Relaxed structures: WMo7

Biaxial strain was applied to WMo7 in the (100) plane. Positive strain is tensile. Indices refer to the conventional cell of the ordered crystal (P2/m). On the cubic axes of the simpler crystal in which Mo and W aren't told apart, (100) is of the type {332}. The atoms and the rest of the lattice relaxed, so that the only stress is the imposed one.

WMo7 (P2/m), relaxed in LDA (VASP):
{"group": "P2/m", "cell": {"a": 2.703, "b": 8.826, "c": 5.175, "beta": 100.13}, "sites": [["Mo", "1a", 0, 0, 0], ["Mo", "1g", 0.5, 0, 0.5], ["Mo", "1h", 0.5, 0.5, 0.5], ["Mo", "4o", 0.251, 0.2495, 0.75], ["W", "1b", 0, 0.5, 0]]}

WMo7 (P2/m), -2.4% biaxial strain in the (100) plane, relaxed in LDA (VASP):
{"group": "P2/m", "cell": {"a": 2.773, "b": 8.614, "c": 5.051, "beta": 99.83}, "sites": [["Mo", "1a", 0, 0, 0], ["Mo", "1g", 0.5, 0, 0.5], ["Mo", "1h", 0.5, 0.5, 0.5], ["Mo", "4o", 0.2508, 0.2493, 0.7499], ["W", "1b", 0, 0.5, 0]]}

WMo7 (P2/m), -1.2% biaxial strain in the (100) plane, relaxed in LDA (VASP):
{"group": "P2/m", "cell": {"a": 2.737, "b": 8.72, "c": 5.113, "beta": 99.97}, "sites": [["Mo", "1a", 0, 0, 0], ["Mo", "1g", 0.5, 0, 0.5], ["Mo", "1h", 0.5, 0.5, 0.5], ["Mo", "4o", 0.2509, 0.2494, 0.7499], ["W", "1b", 0, 0.5, 0]]}

WMo7 (P2/m), +1.2% biaxial strain in the (100) plane, relaxed in LDA (VASP):
{"group": "P2/m", "cell": {"a": 2.672, "b": 8.932, "c": 5.237, "beta": 100.35}, "sites": [["Mo", "1a", 0, 0, 0], ["Mo", "1g", 0.5, 0, 0.5], ["Mo", "1h", 0.5, 0.5, 0.5], ["Mo", "4o", 0.251, 0.2496, 0.7501], ["W", "1b", 0, 0.5, 0]]}

WMo7 (P2/m), +2.4% biaxial strain in the (100) plane, relaxed in LDA (VASP):
{"group": "P2/m", "cell": {"a": 2.646, "b": 9.038, "c": 5.299, "beta": 100.59}, "sites": [["Mo", "1a", 0, 0, 0], ["Mo", "1g", 0.5, 0, 0.5], ["Mo", "1h", 0.5, 0.5, 0.5], ["Mo", "4o", 0.2511, 0.2497, 0.7501], ["W", "1b", 0, 0.5, 0]]}

WMo7 (P2/m), +2.4% biaxial strain in the (100) plane, other dimensions held, relaxed in LDA (VASP):
{"group": "P2/m", "cell": {"a": 2.705, "b": 9.038, "c": 5.299, "beta": 100.37}, "sites": [["Mo", "1a", 0, 0, 0], ["Mo", "1g", 0.5, 0, 0.5], ["Mo", "1h", 0.5, 0.5, 0.5], ["Mo", "4o", 0.251, 0.2498, 0.7502], ["W", "1b", 0, 0.5, 0]]}
